Computed properties of Pb4SnSeTe4 (Imm2)

The starting structure is that of PbTe (Fm-3m), with 1/5 of the Te replaced by Se and 1/5 of the Pb replaced by Sn in one ordered arrangement.

We optimised the atoms and lattice with plane-wave PBE in VASP, keeping the symmetry. We then ran the hybrid HSE06@PBE (GPAW) and LAK (VASP) on the result. For comparison we relaxed it with the machine-learned potential PET-OMat-S.

Computing times, on virtual CPUs of a shared server
Method | k-points | One run
PBE (VASP) | 5×5×5 | not given
LAK (VASP) | 5×5×5 | not given
HSE06@PBE (GPAW) | 3×3×3 | 12 min on 4 CPUs
PET-OMat-S | n/a | under 1 s on 1 CPU
One run is the wall time to compute the 10-atom cell from scratch, at fixed geometry with those k-points, plus any analysis of its bands, orbitals and charges, which differs between methods.

Spin-orbit coupling is left out of the properties listed below, though the crystal holds Pb and Te.

The crystal is orthorhombic (Imm2). Its primitive cell in POSCAR format:
Pb4SnSeTe4
1.0
0 0 -4.5694
0 6.4751 0
11.4721 -3.2375 2.2847
Se Sn Te Pb
1 1 4 4
Direct
0.0006 0.0006 0.0011
0.5956 0.0956 0.1912
0.5984 0.5984 0.1968
0.191 0.191 0.3819
0.8025 0.8025 0.605
0.3966 0.3966 0.7932
0.0016 0.5016 0.0031
0.2042 0.7042 0.4084
0.7984 0.2984 0.5967
0.4112 0.9112 0.8224

Sn has 2 Se at 3.16 and 4 Te at 3.16 to 3.24 Å.

Band gap (eV): PBE gives 0.45, HSE06@PBE gives 0.71, LAK gives 0.81
Formation energy (eV/atom): PBE gives −0.407, PET-OMat-S gives −0.410
Volume per atom (Å³): PBE gives 33.94, PET-OMat-S gives 33.93
Harmonic-mean hole mass (m_e): PBE gives 0.11, LAK gives 0.11

In PBE the gap is direct; the valence edge is mainly Te p and Sn s. The tight-binding model GFN1-xTB disagrees on the volume per atom, giving 28.23 Å³.

At 0 K, PET-OMat-S finds it unstable, with imaginary vibration at the zone centre (down to 40i cm⁻¹).